Relaxed structures: ZrTiTe4

Sheets with different numbers of (100) layers were taken from layered ZrTiTe4, stacked as in the bulk. Indices refer to the conventional cell of the ordered crystal (P2/m). On the hexagonal axes of the simpler crystal in which Ti and Zr aren't told apart, (100) is of the type {0001}. Each sheet stands free in vacuum, and its atoms and in-plane lattice relaxed.

A sheet of ZrTiTe4 (P2/m), 3 layers, relaxed in PBE+D3(BJ) (VASP):
18
Lattice="3.7723 0 0 0 6.5856 0 0 0 29.5144" pbc="T T F"
Te 0 2.072 6.428
Te 1.886 5.517 6.487
Zr 1.886 3.258 8.252
Ti 0 6.542 8.273
Te 1.886 1.001 10.007
Te 0 4.418 10.072
Te 0 2.107 12.942
Te 1.886 5.534 13.007
Zr 1.886 3.276 14.757
Ti 0 6.569 14.757
Te 1.886 1.018 16.507
Te 0 4.445 16.572
Te 0 2.134 19.442
Te 1.886 5.551 19.507
Ti 0 0.011 21.242
Zr 1.886 3.294 21.263
Te 1.886 1.035 23.027
Te 0 4.48 23.087
